Cubic Ti6IrPt from first principles

Ti6IrPt was modelled from Ti6IrPd (Pm-3) by replacing Pd by Pt.

How was it computed?
Structure relaxed by r2SCAN in the program VASP. Relaxed separately: PBEsol (VASP) and the machine-learned potential SevenNet-l3i5.

Computing times, on virtual CPUs of a shared AMD EPYC server
Method | k-points | One run
r2SCAN (VASP) | 8×8×8 | not given
r2SCAN (GPAW) | 8×8×8 | 5.3 min on 8 CPUs
PBEsol (VASP) | 8×8×8 | not given
v2-sregTM (VASP) | 8×8×8 | not given
rSCAN (VASP) | 8×8×8 | not given
SevenNet-l3i5 | n/a | 1.3 s on 1 CPU
PBEsol+DMFT (w2dynamics) | 10×10×10 | not given
One run is the wall time to compute the 8-atom cell from scratch, at fixed geometry with those k-points, plus any analysis of its bands, orbitals and charges, which differs between methods. DMFT's k-points and times are for primitive cells, which can have fewer atoms, and one run covers its bands and all the iterations of its loop.

The density of states is a broadened average over interpolated bands, and can be 20% or more from the value at the Fermi level itself.

Where are the atoms?
The crystal is cubic (Pm-3). Its primitive cell in extended XYZ format, in Å:
8
Lattice="5.014 0 0 0 5.014 0 0 0 5.014" pbc="T T T"
Ti 1.251 0 2.507
Ti 3.763 0 2.507
Ti 2.507 1.251 0
Ti 2.507 3.763 0
Ti 0 2.507 1.251
Ti 0 2.507 3.763
Pt 2.507 2.507 2.507
Ir 0 0 0

What is known of its stability?
At 0 K, SevenNet-l3i5 finds no imaginary vibration in a supercell of 64 atoms.

What does the calculation predict?
Formation energy (eV/atom): r2SCAN gives −0.661, PBEsol gives −0.634, SevenNet-l3i5 gives −0.642
Volume per atom (Å³): r2SCAN gives 15.76, PBEsol gives 15.30, SevenNet-l3i5 gives 15.96
Bulk modulus (GPa): SevenNet-l3i5 gives 172
Density of states at E_F (states/eV per atom): r2SCAN gives 1.24, PBEsol gives 1.29

It has no band gap in r2SCAN, and the states at the Fermi level are mainly Ti d. The hybrid HSE06 in the program VASP has no result, as it failed a test of convergence. Dynamical mean-field theory (PBEsol+DMFT in w2dynamics; U = 3.7 eV and J = 0.57 eV on Ti d) describes the paramagnet at 600 K. Such results depend on U and J. The paramagnet is a Fermi liquid. It has a mass enhancement of 1.2 and no large unscreened d moment.